Sn3Cd2S5 (C2/m)

This crystal was derived from Pb3Cd2S5 (C2/m; itself made from PbS by substitution) by replacing Pb by Sn.

How was it computed?
We optimised the atoms and lattice with plane-wave r2SCAN in VASP, keeping the symmetry. For comparison we relaxed it with the hybrid HSE06 (VASP), PBEsol (VASP) and the machine-learned potential PET-MAD-S 1.6+D3(BJ).

Computing times, on virtual CPUs of a shared Intel Xeon server
Method | k-points | One run
r2SCAN (VASP) | 5×5×4 | not given
r2SCAN (GPAW) | 5×5×4 | 8.7 min on 6 CPUs
PBEsol (VASP) | 5×5×4 | not given
MS-PBEl (VASP) | 5×5×4 | not given
HSE06 (VASP) | 2×2×2 | not given
LC-ωPBE (VASP) | 3×3×2 | not given
PET-MAD-S 1.6+D3(BJ) | n/a | under 1 s on 1 CPU
One run is the wall time to compute the 10-atom cell from scratch, at fixed geometry with those k-points, plus any analysis of its bands, orbitals and charges, which differs between methods. Semilocal runs correct the energies, forces and stresses of HSE06 (VASP) for a coarse k-mesh, and a single run's time leaves them out.

A machine-learned potential finds that this structure, once disturbed, distorts and gains at least 11 meV per atom. The formation energy's elemental references include the S8 molecule. The HSE06 k-mesh is coarse, which can put its gap about 0.1 eV off.

Where are the atoms?
Monoclinic, C2/m (No. 12), with a = 12.566 Å, b = 5.733 Å, c = 8.927 Å, β = 134.4°
S 4i (0.2028, 0, 0.588), 2a (0, 0, 0), 4i (0.4085, 0, 0.224)
Cd 4i (0.3017, 0, 0.401)
Sn 4i (0.0920, 0, 0.790), 2b (0, 1/2, 0)

Cd has 6 S at 2.69 to 2.87 Å; Sn has 6 S at 2.76 to 3.04 Å.

What is known of its stability?
At 0 K, PET-MAD-S 1.6+D3(BJ) finds it unstable, with imaginary vibration at the zone centre (down to 84i cm⁻¹).

What does the calculation predict?
Property | r2SCAN | HSE06 | PBEsol | PET-MAD-S 1.6+D3(BJ)
Band gap (eV) | 0.26 | 0.68 | 0.00 | n/a
Formation energy (eV/atom) | −0.508 | −0.425 | −0.474 | −0.609
Volume per atom (Å³) | 22.98 | 23.04 | 22.19 | 22.53

LC-ωPBE typically makes a semiconductor's gap 4.5 eV too wide. The hybrid LC-ωPBE in the program VASP disagrees on the band gap, giving 4.55 eV.